Relaxed structures: Ge3Si3N8

One point defect at a time was put into Ge3Si3N8: N vacancy (next to 3 Si); Ge-on-Si antisite; O interstitial. The perfect cell has 28 atoms. Its lattice was held, and the atoms relaxed.

A neutral N vacancy (next to 3 Si) in Ge3Si3N8 (R3), 28-atom cell, spin-polarized, relaxed in PBE (VASP):
{"group": "R3", "cell": {"a": 9.44, "c": 11.593}, "sites": [["Ge", "9b", 0.1666, 0.712, 0.4597], ["Ge", "9b", 0.1668, 0.7112, 0.9574], ["N", "3a", 0, 0, 0.2699], ["N", "3a", 0, 0, 0.5314], ["N", "3a", 0, 0, 0.7899], ["N", "9b", 0.138, 0.3469, 0.5782], ["N", "9b", 0.1407, 0.3552, 0.0787], ["N", "9b", 0.1506, 0.7933, 0.318], ["N", "9b", 0.1525, 0.7966, 0.8179], ["Si", "9b", 0.1639, 0.4586, 0.7071], ["Si", "9b", 0.1685, 0.4607, 0.2094]]}

A neutral Ge-on-Si antisite in Ge3Si3N8 (R3), 28-atom cell, relaxed in PBE (VASP):
28
Lattice="4.72 -2.7251 3.8643 -4.72 -2.7251 3.8643 0 -5.4501 -3.8643" pbc="T T T"
N 0.019 -5.438 -3.521
N -0.01 -5.435 -0.617
Ge -1.225 -6.783 -0.463
Ge 1.764 -5.827 -0.471
Ge -0.587 -3.71 -0.516
Si 2.991 -8.502 0.502
Si -4.123 -6.485 0.487
N 0.302 -2.811 0.841
N 2.088 -7.042 0.918
N -2.426 -6.456 0.923
Ge -2.922 -3.082 1.437
Ge -0.591 -9.179 1.475
N 4.471 -5.634 1.732
N -2.415 -9.24 1.765
N -2.064 -1.478 1.764
N -0.036 -5.546 2.262
Si 1.161 -6.85 2.414
Si -1.789 -5.799 2.425
Ge 0.599 -3.767 2.418
N -2.625 -4.296 2.836
N 0.328 -8.332 2.854
N 2.41 -3.741 2.863
N -2.094 -6.944 3.698
N 2.314 -6.505 3.671
N -0.277 -2.861 3.757
Si -3.544 -4.069 4.333
N 0.018 -5.437 5.154
Ge -1.177 -6.803 5.294

A neutral O interstitial in Ge3Si3N8 (R3), 28-atom cell, relaxed in PBE (VASP):
29
Lattice="4.72 -2.7251 3.8643 -4.72 -2.7251 3.8643 0 -5.4501 -3.8643" pbc="T T T"
N 0.003 -5.486 -0.674
Ge -1.212 -6.835 -0.456
Ge 1.791 -5.85 -0.494
Ge -0.558 -3.764 -0.478
N -0.171 -0.548 0.373
Si 1.217 -1.567 0.533
N 2.133 -7.048 0.911
N -2.361 -6.393 0.954
N 0.333 -2.99 0.952
Ge -0.524 -9.176 1.526
Ge 3.462 -4.067 1.507
Ge -2.985 -3.162 1.503
N -2.369 -9.251 1.755
N 4.487 -5.575 1.802
N -2.194 -1.551 1.853
N 0.009 -5.438 2.257
Si 1.222 -6.709 2.382
Si -1.712 -5.809 2.47
Si 0.537 -3.786 2.463
N 0.342 -8.098 2.812
N -2.61 -4.363 2.885
N 2.225 -3.753 2.868
O 0.162 -10.224 3.624
N -2.083 -6.967 3.715
N 2.341 -6.474 3.698
N -0.263 -2.922 3.734
Si 0.715 -8.847 4.342
Si 2.812 -3.197 4.412
N -0.027 -5.478 5.081
